Relaxed structures: La3Cu

Films of La3Cu with (100) faces were cut to different thicknesses. Each has the bulk's composition, and bare surfaces. The in-plane lattice was held at the bulk's, and all atoms relaxed.

The (100) surface of La3Cu (Imm2), 3.6 Å film, relaxed in r2SCAN:
8
Lattice="11.3618 0 0 0 5.7799 0 0 0 14.7991" pbc="T T F"
La 3.258 0.07 6.458
La 8.104 0.07 6.458
Cu 0 2.959 6.781
La 5.681 2.959 6.751
La 0 0.069 8.048
Cu 5.681 0.069 8.018
La 2.423 2.96 8.341
La 8.939 2.96 8.341

The (100) surface of La3Cu (Imm2), 3.6 Å film, relaxed in PBEsol:
8
Lattice="10.8811 0 0 0 5.7553 0 0 0 14.7991" pbc="T T F"
La 3.209 0.07 6.475
La 7.672 0.07 6.475
Cu 0 2.947 6.604
La 5.441 2.947 6.854
La 0 0.07 7.945
Cu 5.441 0.069 8.195
La 2.231 2.947 8.324
La 8.65 2.947 8.324

The (100) surface of La3Cu (Imm2), 5.4 Å film, relaxed in r2SCAN:
12
Lattice="11.3618 0 0 0 5.7799 0 0 0 16.5982" pbc="T T F"
La 3.301 0.132 6.452
La 8.061 0.132 6.452
La 5.681 3.198 6.792
Cu 0 2.574 6.941
Cu 5.681 0.479 8.299
La 2.492 2.868 8.299
La 8.87 2.868 8.299
La 0 5.67 8.299
Cu 0 2.574 9.658
La 5.681 3.198 9.806
La 3.301 0.132 10.147
La 8.061 0.132 10.147

The (100) surface of La3Cu (Imm2), 5.4 Å film, relaxed in PBEsol:
12
Lattice="10.8811 0 0 0 5.7553 0 0 0 16.5982" pbc="T T F"
La 3.099 0.18 6.487
La 7.782 0.18 6.487
La 5.441 3.226 6.829
Cu 0 2.419 6.965
Cu 5.441 0.496 8.299
La 2.49 2.884 8.299
La 8.391 2.884 8.299
La 0 5.581 8.299
Cu 0 2.419 9.633
La 5.441 3.226 9.769
La 3.099 0.18 10.111
La 7.782 0.18 10.111

The (100) surface of La3Cu (Imm2), 7.2 Å film, relaxed in r2SCAN:
16
Lattice="11.3618 0 0 0 5.7799 0 0 0 18.3973" pbc="T T F"
La 5.681 3.066 6.362
La 3.031 0.404 6.476
La 8.331 0.404 6.476
Cu 0 2.03 6.636
Cu 5.681 5.613 7.814
La 2.258 3.165 8.279
La 9.104 3.165 8.279
La 0 0.052 8.736
La 5.681 2.942 9.662
La 3.423 0.275 10.118
La 7.938 0.275 10.118
Cu 0 2.724 10.583
Cu 5.681 4.92 11.762
La 2.65 3.294 11.921
La 8.712 3.294 11.921
La 0 0.176 12.035

The (100) surface of La3Cu (Imm2), 7.2 Å film, relaxed in PBEsol:
16
Lattice="10.8811 0 0 0 5.7553 0 0 0 18.3973" pbc="T T F"
La 2.822 0.387 6.504
La 8.059 0.387 6.504
La 5.441 3.017 6.533
Cu 0 2.077 6.681
Cu 5.441 5.599 7.864
La 2.194 3.178 8.35
La 8.687 3.178 8.35
La 0 5.755 8.656
La 5.441 2.877 9.742
La 3.247 0.3 10.047
La 7.634 0.3 10.047
Cu 0 2.721 10.533
Cu 5.441 4.955 11.716
La 0 0.14 11.864
La 2.619 3.264 11.894
La 8.262 3.264 11.894

The (100) surface of La3Cu (Imm2), 9.0 Å film, relaxed in r2SCAN:
20
Lattice="11.3618 0 0 0 5.7799 0 0 0 20.1965" pbc="T T F"
La 3.091 0.302 6.354
La 8.271 0.302 6.354
Cu 0 2.146 6.647
La 5.681 2.955 6.73
Cu 5.681 5.715 7.822
La 2.309 3.117 8.273
La 9.053 3.117 8.273
La 0 5.631 8.416
La 3.437 0.45 10.098
La 7.925 0.45 10.098
Cu 0 2.396 10.098
La 5.681 3.552 10.098
La 0 5.631 11.781
La 2.309 3.117 11.923
La 9.053 3.117 11.923
Cu 5.681 5.715 12.374
Cu 0 2.146 13.549
La 5.681 2.955 13.466
La 3.091 0.302 13.842
La 8.271 0.302 13.842

The (100) surface of La3Cu (Imm2), 9.0 Å film, relaxed in PBEsol:
20
Lattice="10.8811 0 0 0 5.7553 0 0 0 20.1965" pbc="T T F"
La 2.878 0.309 6.46
La 8.003 0.309 6.46
Cu 0 2.137 6.803
La 5.441 2.957 6.758
Cu 5.441 5.706 7.911
La 2.293 3.138 8.361
La 8.588 3.138 8.361
La 0 5.58 8.468
La 3.212 0.419 10.098
La 7.669 0.419 10.098
Cu 0 2.364 10.098
La 5.441 3.438 10.098
La 0 5.58 11.728
La 2.293 3.138 11.835
La 8.588 3.138 11.835
Cu 5.441 5.706 12.286
Cu 0 2.137 13.393
La 5.441 2.957 13.439
La 2.878 0.309 13.737
La 8.003 0.309 13.737
